Relaxed structures: InAl2P2As

In InAl2P2As, one In atom in 4 was replaced by Mg, Sn or Pb. All runs used one cell of 24 atoms, in which the atoms and the lattice relaxed.

Mg substituting for In in InAl2P2As (P3m1), 1 in 4, relaxed in PBEsol (VASP):
{"group": "P3m1", "cell": {"a": 7.965, "c": 9.916}, "sites": [["Al", "1b", "1/3", "2/3", 0.0032], ["Al", "1c", "2/3", "1/3", 0.6639], ["Al", "3d", 0.1656, 0.3311, 0.6665], ["Al", "3d", 0.3343, 0.1672, 0.0012], ["As", "1c", "2/3", "1/3", 0.9121], ["As", "3d", 0.1674, 0.3349, 0.9152], ["In", "3d", 0.5026, 0.0052, 0.3343], ["Mg", "1a", 0, 0, 0.346], ["P", "1a", 0, 0, 0.5972], ["P", "1b", "1/3", "2/3", 0.2401], ["P", "3d", 0.0005, 0.5003, 0.5918], ["P", "3d", 0.3252, 0.1626, 0.2368]]}

Sn substituting for In in InAl2P2As (P3m1), 1 in 4, spin-polarized, relaxed in PBEsol (VASP):
{"group": "P3m1", "cell": {"a": 8.02, "c": 9.87}, "sites": [["Al", "1b", "1/3", "2/3", 0.999], ["Al", "1c", "2/3", "1/3", 0.6658], ["Al", "3d", 0.1675, 0.335, 0.6671], ["Al", "3d", 0.3335, 0.1668, 0.9974], ["As", "1c", "2/3", "1/3", 0.915], ["As", "3d", 0.1668, 0.3336, 0.916], ["In", "3d", 0.0033, 0.5016, 0.3376], ["P", "1a", 0, 0, 0.599], ["P", "1b", "1/3", "2/3", 0.2376], ["P", "3d", 0.0001, 0.5, 0.5947], ["P", "3d", 0.3381, 0.169, 0.2371], ["Sn", "1a", 0, 0, 0.3342]]}

Pb substituting for In in InAl2P2As (P3m1), 1 in 4, spin-polarized, relaxed in PBEsol (VASP):
{"group": "P3m1", "cell": {"a": 8.042, "c": 9.952}, "sites": [["Al", "1b", "1/3", "2/3", 0.0045], ["Al", "1c", "2/3", "1/3", 0.662], ["Al", "3d", 0.1682, 0.3364, 0.6705], ["Al", "3d", 0.3361, 0.168, 0.9952], ["As", "1c", "2/3", "1/3", 0.9082], ["As", "3d", 0.1682, 0.3363, 0.9182], ["In", "3d", 0.0008, 0.5004, 0.3354], ["P", "1a", 0, 0, 0.6161], ["P", "1b", "1/3", "2/3", 0.2411], ["P", "3d", 0.0008, 0.5004, 0.5923], ["P", "3d", 0.3462, 0.1731, 0.2316], ["Pb", "1a", 0, 0, 0.3385]]}
